Tetragonal Ti2TaIr from first principles

Ti2TaIr was built from Ti2TaIr (Ama2) by relaxing it anew from a structure of space group P42/mmc.

How was it computed?
Structure relaxed by r2SCAN in the program VASP. Also run on that structure: the hybrid HSE06 (VASP). Relaxed separately: PBEsol (VASP) and the machine-learned potential PET-MAD-S 1.6.

Computing times, on virtual CPUs of a shared AMD EPYC server
Method | k-points | One run
r2SCAN (VASP) | 7×7×7 | not given
r2SCAN (GPAW) | 7×7×7 | 1.8 min on 8 CPUs
PBEsol (VASP) | 7×7×7 | not given
SCAN (VASP) | 7×7×7 | not given
HSE06 (VASP) | 6×6×6 | not given
PET-MAD-S 1.6 | n/a | under 1 s on 1 CPU
One run is the wall time to compute the 8-atom cell from scratch, at fixed geometry with those k-points, plus any analysis of its bands, orbitals and charges, which differs between methods. HSE06 (VASP) takes its exact exchange from every second k-point along each axis.

HSE06 tends to make a metal's bands too wide and its moments too large, so a GGA is often nearer to measurement. The density of states is a broadened average over interpolated bands, and can be 20% or more from the value at the Fermi level itself.

Where are the atoms?
data_Ti2TaIr
_symmetry_space_group_name_H-M 'P42/mmc'
_symmetry_Int_Tables_number 131
_cell_length_a 5.024
_cell_length_b 5.024
_cell_length_c 5.108
_cell_angle_alpha 90
_cell_angle_beta 90
_cell_angle_gamma 90
loop_
_atom_site_label
_atom_site_fract_x
_atom_site_fract_y
_atom_site_fract_z
Ti1 0.2507 0 0
Ta1 0.5 0.5 0.25
Ir1 0 0.5 0

What is known of its stability?
At 0 K, PET-MAD-S 1.6 finds no imaginary vibration in a supercell of 64 atoms.

What does the calculation predict?
Property | Method and value
Formation energy (eV/atom) | r2SCAN gives −0.609, PBEsol gives −0.567, PET-MAD-S 1.6 gives −0.584
Volume per atom (Å³) | r2SCAN gives 16.11, PBEsol gives 15.73, PET-MAD-S 1.6 gives 16.16
Bulk modulus (GPa) | PET-MAD-S 1.6 gives 170
Density of states at E_F (states/eV per atom) | r2SCAN gives 0.97, HSE06 gives 0.52, PBEsol gives 1.03

It has no band gap in r2SCAN, and the states at the Fermi level are mainly Ti d. It has none in HSE06 either.